Computed properties of MnNi2Cl6 (C2/m)

The starting structure is that of NiCl2 (R-3m), with 1/3 of the Ni replaced by Mn in one ordered arrangement.

How was it computed?
The geometry is from rev-vdW-DF2 (VASP, 500 eV cutoff) under symmetry constraints.

Computing times, on virtual CPUs of a shared server
Method | k-points | One run
rev-vdW-DF2 (VASP) | 8×8×8 | 5.6 min on 16 CPUs
One run is the wall time to compute the 9-atom cell from scratch, at fixed geometry with those k-points, plus any analysis of its bands, orbitals and charges, which differs between methods.

The formation energy's elemental references include antiferromagnetic fcc Mn. The spins were started parallel, and another order may lie lower.

Where are the atoms?
data_MnNi2Cl6
_symmetry_space_group_name_H-M 'C2/m'
_symmetry_Int_Tables_number 12
_cell_length_a 11.634
_cell_length_b 3.511
_cell_length_c 9.92
_cell_angle_alpha 90
_cell_angle_beta 115.1
_cell_angle_gamma 90
loop_
_atom_site_label
_atom_site_fract_x
_atom_site_fract_y
_atom_site_fract_z
Cl1 0.6688 0 0.0946
Cl2 0.0121 0 0.2602
Cl3 0.3227 0 0.4193
Mn1 0 0 0
Ni1 0.3318 0 0.6632

Mn has 6 Cl at 2.50 to 2.52 Å; Ni has 6 Cl at 2.38 to 2.41 Å.

What does the calculation predict?
Band gap (eV): rev-vdW-DF2 gives 0.43
Formation energy (eV/atom): rev-vdW-DF2 gives −0.887
Spin moment per atom (μB): rev-vdW-DF2 gives 1.00
Volume per atom (Å³): rev-vdW-DF2 gives 20.38

In rev-vdW-DF2 the valence edge is mainly Mn d and Cl p; the conduction edge is mainly Ni d.